Relaxed structures: ZrIr2Au

A uniaxial stress strained ZrIr2Au along [001]. Positive strain is tensile. The atoms and the rest of the lattice relaxed, so that the only stress is the imposed one.

ZrIr2Au (P4/mmm), -2% uniaxial strain along [001], relaxed in r2SCAN (VASP):
{"group": "P4/mmm", "cell": {"a": 4.124, "c": 3.791}, "sites": [["Au", "1c", 0.5, 0.5, 0], ["Ir", "2e", 0, 0.5, 0.5], ["Zr", "1a", 0, 0, 0]]}

ZrIr2Au (P4/mmm), -2% uniaxial strain along [001], relaxed in PBEsol (GPAW):
{"group": "P4/mmm", "cell": {"a": 4.088, "c": 3.783}, "sites": [["Au", "1c", 0.5, 0.5, 0], ["Ir", "2e", 0, 0.5, 0.5], ["Zr", "1a", 0, 0, 0]]}

ZrIr2Au (P4/mmm), -1% uniaxial strain along [001], relaxed in r2SCAN (VASP):
{"group": "P4/mmm", "cell": {"a": 4.109, "c": 3.83}, "sites": [["Au", "1c", 0.5, 0.5, 0], ["Ir", "2e", 0, 0.5, 0.5], ["Zr", "1a", 0, 0, 0]]}

ZrIr2Au (P4/mmm), -1% uniaxial strain along [001], relaxed in PBEsol (GPAW):
{"group": "P4/mmm", "cell": {"a": 4.073, "c": 3.822}, "sites": [["Au", "1c", 0.5, 0.5, 0], ["Ir", "2e", 0, 0.5, 0.5], ["Zr", "1a", 0, 0, 0]]}

ZrIr2Au (P4/mmm), +1% uniaxial strain along [001], relaxed in r2SCAN (VASP):
{"group": "P4/mmm", "cell": {"a": 4.08, "c": 3.907}, "sites": [["Au", "1c", 0.5, 0.5, 0], ["Ir", "2e", 0, 0.5, 0.5], ["Zr", "1a", 0, 0, 0]]}

ZrIr2Au (P4/mmm), +1% uniaxial strain along [001], relaxed in PBEsol (GPAW):
{"group": "P4/mmm", "cell": {"a": 4.045, "c": 3.899}, "sites": [["Au", "1c", 0.5, 0.5, 0], ["Ir", "2e", 0, 0.5, 0.5], ["Zr", "1a", 0, 0, 0]]}

ZrIr2Au (P4/mmm), +2% uniaxial strain along [001], relaxed in r2SCAN (VASP):
{"group": "P4/mmm", "cell": {"a": 4.067, "c": 3.946}, "sites": [["Au", "1c", 0.5, 0.5, 0], ["Ir", "2e", 0, 0.5, 0.5], ["Zr", "1a", 0, 0, 0]]}

ZrIr2Au (P4/mmm), +2% uniaxial strain along [001], relaxed in PBEsol (GPAW):
{"group": "P4/mmm", "cell": {"a": 4.032, "c": 3.938}, "sites": [["Au", "1c", 0.5, 0.5, 0], ["Ir", "2e", 0, 0.5, 0.5], ["Zr", "1a", 0, 0, 0]]}

ZrIr2Au (P4/mmm), +2% uniaxial strain along [001], other dimensions held, relaxed in r2SCAN (VASP):
{"group": "P4/mmm", "cell": {"a": 4.094, "c": 3.946}, "sites": [["Au", "1c", 0.5, 0.5, 0], ["Ir", "2e", 0, 0.5, 0.5], ["Zr", "1a", 0, 0, 0]]}

ZrIr2Au (P4/mmm), +2% uniaxial strain along [001], other dimensions held, relaxed in PBEsol (GPAW):
{"group": "P4/mmm", "cell": {"a": 4.059, "c": 3.938}, "sites": [["Au", "1c", 0.5, 0.5, 0], ["Ir", "2e", 0, 0.5, 0.5], ["Zr", "1a", 0, 0, 0]]}
